BeHg5S4Te2 (P3m1)

This crystal was derived from MgCd5S4Te2 (P3m1; itself made from CdS by substitution) by replacing Mg by Be, then replacing Cd by Hg.

How was it computed?
r2SCAN: meta-GGA DFT (VASP), gave the structure
PBEsol: plane-wave DFT (GPAW), relaxed for itself
PET-MAD-S 1.6: machine-learned potential, relaxed for itself

Computing times, on virtual CPUs of a shared Intel Xeon server
Method | k-points | One run
r2SCAN (VASP) | 7×7×1 | not given
r2SCAN (GPAW) | 7×7×1 | 9.4 min on 6 CPUs
PBEsol (GPAW) | 7×7×1 | 8.3 min on 2 CPUs
rSCAN (VASP) | 7×7×1 | not given
TASK (GPAW) | 7×7×1 | 3 min on 2 CPUs
HSEsol (VASP) | 4×4×1 | not given
PET-MAD-S 1.6 | n/a | under 1 s on 1 CPU
One run is the wall time to compute the 12-atom cell from scratch, at fixed geometry with those k-points, plus any analysis of its bands, orbitals and charges, which differs between methods.

The formation energy's elemental references include the S8 molecule.

What does the calculation predict?
Property | Method and value
Formation energy (eV/atom) | r2SCAN gives −0.236, PBEsol gives −0.232, PET-MAD-S 1.6 gives −0.269
Volume per atom (Å³) | r2SCAN gives 27.00, PBEsol gives 26.35, PET-MAD-S 1.6 gives 26.90
Bulk modulus (GPa) | PET-MAD-S 1.6 gives 51

It has no band gap in r2SCAN.

What is known of its stability?
At 0 K, PET-MAD-S 1.6 finds no imaginary vibration in a supercell of 48 atoms.

Where are the atoms?
data_BeHg5S4Te2
_symmetry_space_group_name_H-M 'P3m1'
_symmetry_Int_Tables_number 156
_cell_length_a 4.22
_cell_length_b 4.22
_cell_length_c 21.011
_cell_angle_alpha 90
_cell_angle_beta 90
_cell_angle_gamma 120
loop_
_atom_site_label
_atom_site_fract_x
_atom_site_fract_y
_atom_site_fract_z
Be1 0.3333 0.6667 0.1889
S1 0.3333 0.6667 0.2879
S2 0.3333 0.6667 0.6155
S3 0 0 0.4523
S4 0 0 0.7788
Hg1 0 0 0.0197
Hg2 0.3333 0.6667 0.4944
Hg3 0 0 0.3318
Hg4 0.3333 0.6667 0.8213
Hg5 0 0 0.6573
Te1 0 0 0.1512
Te2 0.3333 0.6667 0.9551